Relaxed structures: GaGe2SbTe5

One point defect at a time was put into GaGe2SbTe5: Ga-on-Ge antisite (site 1 of 2); Te vacancy (next to 6 Ge). The perfect cell has 36 atoms. Its lattice was held, and the atoms relaxed.

A neutral Ga-on-Ge antisite (site 1 of 2) in GaGe2SbTe5 (P3m1), 36-atom cell, relaxed in rev-vdW-DF2 (VASP):
{"group": "P3m1", "cell": {"a": 8.389, "c": 16.766}, "sites": [["Ga", "1a", 0, 0, 0.9055], ["Ga", "1b", "1/3", "2/3", 0.3239], ["Ga", "3d", 0.3296, 0.1648, 0.3238], ["Ge", "1c", "2/3", "1/3", 0.1126], ["Ge", "3d", 0.1674, 0.3347, 0.1096], ["Ge", "3d", 0.5003, 0.0005, 0.9011], ["Sb", "1b", "1/3", "2/3", 0.6766], ["Sb", "3d", 0.3322, 0.1661, 0.6764], ["Te", "1a", 0, 0, 0.209], ["Te", "1a", 0, 0, 0.5695], ["Te", "1b", "1/3", "2/3", 0.0037], ["Te", "1c", "2/3", "1/3", 0.4029], ["Te", "1c", "2/3", "1/3", 0.7982], ["Te", "3d", 0.0022, 0.5011, 0.2076], ["Te", "3d", 0.1651, 0.3303, 0.8007], ["Te", "3d", 0.1671, 0.3341, 0.4062], ["Te", "3d", 0.3345, 0.1672, 0.0031], ["Te", "3d", 0.5003, 0.0007, 0.5709]]}
